Relaxed structures: Al2AsP

In Al2AsP, one Al atom in 16 was replaced by Ga, Ge or Cd. All runs used one cell of 32 atoms, in which the atoms and the lattice relaxed.

Ga substituting for Al in Al2AsP (P-4m2), 1 in 16, relaxed in PBE (VASP):
{"group": "Fmm2", "cell": {"a": 15.886, "b": 15.887, "c": 11.239}, "sites": [["Al", "4a", 0, 0, 0.5046], ["Al", "8b", 0.25, 0.25, 0.0045], ["Al", "8c", 0, 0.2499, 0.0046], ["Al", "8d", 0.2499, 0, 0.5048], ["Al", "16e", 0.125, 0.1251, 0.7454], ["Al", "16e", 0.125, 0.125, 0.2455], ["As", "8d", 0.125, 0, 0.375], ["As", "8d", 0.1257, 0, 0.8745], ["As", "16e", 0.1249, 0.25, 0.375], ["Ga", "4a", 0, 0, 0.0039], ["P", "8c", 0, 0.125, 0.625], ["P", "8c", 0, 0.1252, 0.1253], ["P", "16e", 0.25, 0.125, 0.125]]}

Ge substituting for Al in Al2AsP (P-4m2), 1 in 16, spin-polarized, relaxed in PBE (VASP):
{"group": "Fmm2", "cell": {"a": 15.883, "b": 15.952, "c": 11.247}, "sites": [["Al", "4a", 0, 0, 0.5044], ["Al", "8b", 0.25, 0.25, 0.005], ["Al", "8c", 0, 0.2486, 0.5046], ["Al", "8d", 0.2492, 0, 0.5061], ["Al", "16e", 0.1247, 0.126, 0.7444], ["Al", "16e", 0.1257, 0.1255, 0.246], ["As", "8d", 0.1251, 0, 0.3743], ["As", "8d", 0.1276, 0, 0.8718], ["As", "16e", 0.1251, 0.2499, 0.8753], ["Ge", "4a", 0, 0, 0.0056], ["P", "8c", 0, 0.1243, 0.6244], ["P", "8c", 0, 0.1291, 0.1279], ["P", "16e", 0.25, 0.1252, 0.6248]]}

Cd substituting for Al in Al2AsP (P-4m2), 1 in 16, relaxed in PBE (VASP):
{"group": "Fmm2", "cell": {"a": 15.916, "b": 15.991, "c": 11.284}, "sites": [["Al", "4a", 0, 0, 0.5047], ["Al", "8b", 0.25, 0.25, 0.0046], ["Al", "8c", 0, 0.248, 0.5061], ["Al", "8d", 0.2491, 0, 0.5038], ["Al", "16e", 0.1251, 0.1267, 0.2468], ["Al", "16e", 0.126, 0.1252, 0.7438], ["As", "8d", 0.1239, 0, 0.3734], ["As", "8d", 0.1311, 0, 0.8675], ["As", "16e", 0.1252, 0.2489, 0.8762], ["Cd", "4a", 0, 0, 0.0091], ["P", "8c", 0, 0.1234, 0.6249], ["P", "8c", 0, 0.1335, 0.1322], ["P", "16e", 0.2491, 0.1254, 0.1235]]}
